Relaxed structures: YSc2InN

In YSc2InN, a fraction x of the N atoms was replaced by P. Every composition used one cell of 10 atoms with 2 of these sites, and the atoms and the lattice relaxed.

YSc2InN (P4/mmm), relaxed in rev-vdW-DF2 (VASP):
{"group": "P4/mmm", "cell": {"a": 4.487, "c": 4.728}, "sites": [["In", "1c", 0.5, 0.5, 0], ["N", "1b", 0, 0, 0.5], ["Sc", "2e", 0, 0.5, 0.5], ["Y", "1a", 0, 0, 0]]}

YSc2InN (P4/mmm), relaxed in HISS (our DFT code):
{"group": "P4/mmm", "cell": {"a": 4.489, "c": 4.736}, "sites": [["In", "1c", 0.5, 0.5, 0], ["N", "1b", 0, 0, 0.5], ["Sc", "2e", 0, 0.5, 0.5], ["Y", "1a", 0, 0, 0]]}

Y2Sc4In2PN (I4/mmm), relaxed in PBEsol (our DFT code):
{"group": "I4/mmm", "cell": {"a": 6.585, "c": 9.865}, "sites": [["In", "4d", 0, 0.5, 0.25], ["N", "2b", 0, 0, 0.5], ["P", "2a", 0, 0, 0], ["Sc", "8h", 0.2351, 0.2351, 0.5], ["Y", "4e", 0, 0, 0.2622]]}

Y2Sc4In2PN (I4/mmm), relaxed in rev-vdW-DF2 (VASP):
{"group": "I4/mmm", "cell": {"a": 6.625, "c": 9.921}, "sites": [["In", "4d", 0, 0.5, 0.25], ["N", "2b", 0, 0, 0.5], ["P", "2a", 0, 0, 0], ["Sc", "8h", 0.235, 0.235, 0.5], ["Y", "4e", 0, 0, 0.2624]]}

Y2Sc4In2PN (I4/mmm), relaxed in MS-B86bl (VASP):
{"group": "I4/mmm", "cell": {"a": 6.695, "c": 9.99}, "sites": [["In", "4d", 0, 0.5, 0.25], ["N", "2b", 0, 0, 0.5], ["P", "2a", 0, 0, 0], ["Sc", "8h", 0.2356, 0.2356, 0.5], ["Y", "4e", 0, 0, 0.2621]]}

Y2Sc4In2PN (I4/mmm), relaxed in r2SCAN+D3(BJ)-ATM (our DFT code):
{"group": "I4/mmm", "cell": {"a": 6.624, "c": 9.925}, "sites": [["In", "4d", 0, 0.5, 0.25], ["N", "2b", 0, 0, 0.5], ["P", "2a", 0, 0, 0], ["Sc", "8h", 0.2352, 0.2352, 0.5], ["Y", "4e", 0, 0, 0.2622]]}

Y2Sc4In2PN (I4/mmm), relaxed in HSE06 (our DFT code):
{"group": "I4/mmm", "cell": {"a": 6.639, "c": 9.944}, "sites": [["In", "4d", 0, 0.5, 0.25], ["N", "2b", 0, 0, 0.5], ["P", "2a", 0, 0, 0], ["Sc", "8h", 0.2349, 0.2349, 0.5], ["Y", "4e", 0, 0, 0.2621]]}

Y2Sc4In2PN (I4/mmm), relaxed in HISS (our DFT code):
{"group": "I4/mmm", "cell": {"a": 6.629, "c": 9.936}, "sites": [["In", "4d", 0, 0.5, 0.25], ["N", "2b", 0, 0, 0.5], ["P", "2a", 0, 0, 0], ["Sc", "8h", 0.2349, 0.2349, 0.5], ["Y", "4e", 0, 0, 0.262]]}

Y2Sc4In2PN (I4/mmm), relaxed in LDA (CP2K):
{"group": "I4/mmm", "cell": {"a": 6.515, "c": 9.768}, "sites": [["In", "4d", 0, 0.5, 0.25], ["N", "2b", 0, 0, 0.5], ["P", "2a", 0, 0, 0], ["Sc", "8h", 0.235, 0.235, 0.5], ["Y", "4e", 0, 0, 0.2622]]}

YSc2InP (P4/mmm), relaxed in rev-vdW-DF2 (VASP):
{"group": "P4/mmm", "cell": {"a": 4.895, "c": 5.186}, "sites": [["In", "1c", 0.5, 0.5, 0], ["P", "1b", 0, 0, 0.5], ["Sc", "2e", 0, 0.5, 0.5], ["Y", "1a", 0, 0, 0]]}

YSc2InP (P4/mmm), relaxed in MS-B86bl (VASP):
{"group": "P4/mmm", "cell": {"a": 4.947, "c": 5.222}, "sites": [["In", "1c", 0.5, 0.5, 0], ["P", "1b", 0, 0, 0.5], ["Sc", "2e", 0, 0.5, 0.5], ["Y", "1a", 0, 0, 0]]}

YSc2InP (P4/mmm), relaxed in r2SCAN+D3(BJ)-ATM (our DFT code):
{"group": "P4/mmm", "cell": {"a": 4.893, "c": 5.186}, "sites": [["In", "1c", 0.5, 0.5, 0], ["P", "1b", 0, 0, 0.5], ["Sc", "2e", 0, 0.5, 0.5], ["Y", "1a", 0, 0, 0]]}

YSc2InP (P4/mmm), relaxed in HSE06 (our DFT code):
{"group": "P4/mmm", "cell": {"a": 4.904, "c": 5.193}, "sites": [["In", "1c", 0.5, 0.5, 0], ["P", "1b", 0, 0, 0.5], ["Sc", "2e", 0, 0.5, 0.5], ["Y", "1a", 0, 0, 0]]}

YSc2InP (P4/mmm), relaxed in HISS (our DFT code):
{"group": "P4/mmm", "cell": {"a": 4.896, "c": 5.191}, "sites": [["In", "1c", 0.5, 0.5, 0], ["P", "1b", 0, 0, 0.5], ["Sc", "2e", 0, 0.5, 0.5], ["Y", "1a", 0, 0, 0]]}

YSc2InP (P4/mmm), relaxed in LDA (CP2K):
{"group": "P4/mmm", "cell": {"a": 4.817, "c": 5.102}, "sites": [["In", "1c", 0.5, 0.5, 0], ["P", "1b", 0, 0, 0.5], ["Sc", "2e", 0, 0.5, 0.5], ["Y", "1a", 0, 0, 0]]}
